Relaxed structures: La6PAs5

Films of La6PAs5 with (010) faces were cut to different thicknesses. Each has the bulk's composition, and bare surfaces. Indices refer to the conventional cell of the ordered crystal (C2/m). On the cubic axes of the simpler crystal in which P and As aren't told apart, (010) is of the type {110}. The in-plane lattice was held at the bulk's, and all atoms relaxed.

The (010) surface of La6PAs5 (C2/m), 6.5 Å film, relaxed in r2SCAN:
12
Lattice="7.5681 -0.0008 0 -2.5222 7.1355 0 0 0 17.3264" pbc="T T F"
As 0 0 6.506
As 2.523 3.567 6.506
La 5.027 1.757 6.64
La 0.019 5.378 6.64
P 3.784 0 8.663
La 1.275 1.774 8.663
As -1.261 3.568 8.663
La 3.771 5.361 8.663
La 5.027 1.757 10.686
La 0.019 5.378 10.686
As 0 0 10.82
As 2.523 3.567 10.82

The (010) surface of La6PAs5 (C2/m), 6.5 Å film, relaxed in PBEsol:
12
Lattice="7.4564 -0.0004 0 -2.4846 7.0303 0 0 0 17.3264" pbc="T T F"
As 0 0 6.538
As 2.486 3.515 6.538
La 4.95 1.728 6.664
La 0.022 5.302 6.664
P 3.728 0 8.663
La 1.257 1.747 8.663
As -1.242 3.515 8.663
La 3.714 5.283 8.663
La 4.95 1.728 10.663
La 0.022 5.302 10.663
As 0 0 10.789
As 2.486 3.515 10.789

The (010) surface of La6PAs5 (C2/m), 12.9 Å film, relaxed in r2SCAN:
24
Lattice="7.5678 -0.0009 0 -2.5222 7.1358 0 0 0 23.7821" pbc="T T F"
As 0 0 6.504
As 2.523 3.567 6.507
La 5.027 1.758 6.609
La 0.019 5.377 6.609
P 3.784 0 8.53
La 1.279 1.77 8.54
As -1.261 3.568 8.543
La 3.767 5.365 8.54
La 5.041 1.772 10.827
As 2.523 3.567 10.845
La 0.005 5.363 10.827
As 0 0 10.854
As 3.784 0 12.937
As -1.261 3.568 12.928
La 1.266 1.795 12.955
La 3.78 5.34 12.955
As 0 0 15.239
La 5.028 1.797 15.242
La 0.018 5.338 15.242
P 2.523 3.567 15.252
La 1.28 1.809 17.173
La 3.766 5.326 17.173
As 3.784 0 17.276
As -1.261 3.568 17.278

The (010) surface of La6PAs5 (C2/m), 12.9 Å film, relaxed in PBEsol:
24
Lattice="7.4562 -0.0004 0 -2.4846 7.0305 0 0 0 23.7821" pbc="T T F"
As 0 0 6.58
As 2.486 3.515 6.584
La 4.951 1.73 6.674
La 0.021 5.3 6.674
P 3.728 0 8.589
La 1.261 1.742 8.618
As -1.242 3.515 8.596
La 3.711 5.288 8.618
La 4.965 1.744 10.831
La 0.007 5.286 10.831
As 0 0 10.865
As 2.486 3.515 10.853
As 3.728 0 12.929
As -1.242 3.515 12.917
La 1.249 1.771 12.952
La 3.723 5.259 12.952
As 0 0 15.186
La 4.953 1.772 15.164
P 2.486 3.515 15.193
La 0.019 5.258 15.164
La 1.263 1.785 17.108
La 3.708 5.245 17.108
As 3.728 0 17.198
As -1.242 3.515 17.202

The (010) surface of La6PAs5 (C2/m), 19.4 Å film, relaxed in r2SCAN:
36
Lattice="7.5678 -0.0009 0 -2.5222 7.1358 0 0 0 30.2378" pbc="T T F"
As 0 0 6.442
As 2.523 3.567 6.445
La 5.027 1.759 6.559
La 0.019 5.376 6.559
P 3.784 0 8.492
La 1.278 1.77 8.501
As -1.261 3.568 8.504
La 3.768 5.365 8.501
As 0 0 10.779
La 5.041 1.77 10.767
As 2.523 3.567 10.771
La 0.005 5.365 10.767
As 3.784 0 12.923
La 1.269 1.798 12.948
As -1.261 3.568 12.914
La 3.777 5.337 12.948
As 0 0 15.119
La 5.022 1.804 15.119
P 2.523 3.567 15.119
La 0.024 5.331 15.119
As 3.784 0 17.315
La 1.269 1.798 17.29
As -1.261 3.568 17.324
La 3.777 5.337 17.29
As 0 0 19.459
La 5.041 1.77 19.471
As 2.523 3.567 19.467
La 0.005 5.365 19.471
P 3.784 0 21.746
La 1.278 1.77 21.736
As -1.261 3.568 21.733
La 3.768 5.365 21.736
La 5.027 1.759 23.678
La 0.019 5.376 23.678
As 0 0 23.795
As 2.523 3.567 23.793

The (010) surface of La6PAs5 (C2/m), 19.4 Å film, relaxed in PBEsol:
36
Lattice="7.4562 -0.0004 0 -2.4846 7.0305 0 0 0 30.2378" pbc="T T F"
As 0 0 6.558
As 2.486 3.515 6.563
La 4.951 1.73 6.677
La 0.021 5.3 6.677
P 3.728 0 8.598
La 1.26 1.742 8.63
As -1.242 3.515 8.605
La 3.711 5.288 8.63
As 0 0 10.835
La 4.965 1.743 10.83
As 2.486 3.515 10.824
La 0.006 5.287 10.83
As -1.242 3.515 12.944
As 3.728 0 12.958
La 1.252 1.774 12.99
La 3.72 5.256 12.99
As 0 0 15.119
La 4.948 1.779 15.119
P 2.486 3.515 15.119
La 0.024 5.251 15.119
La 1.252 1.774 17.248
La 3.72 5.256 17.248
As 3.728 0 17.28
As -1.242 3.515 17.294
As 0 0 19.403
La 4.965 1.743 19.408
As 2.486 3.515 19.414
La 0.006 5.287 19.408
P 3.728 0 21.64
La 1.26 1.742 21.608
As -1.242 3.515 21.633
La 3.711 5.288 21.608
La 4.951 1.73 23.561
La 0.021 5.3 23.561
As 0 0 23.679
As 2.486 3.515 23.675
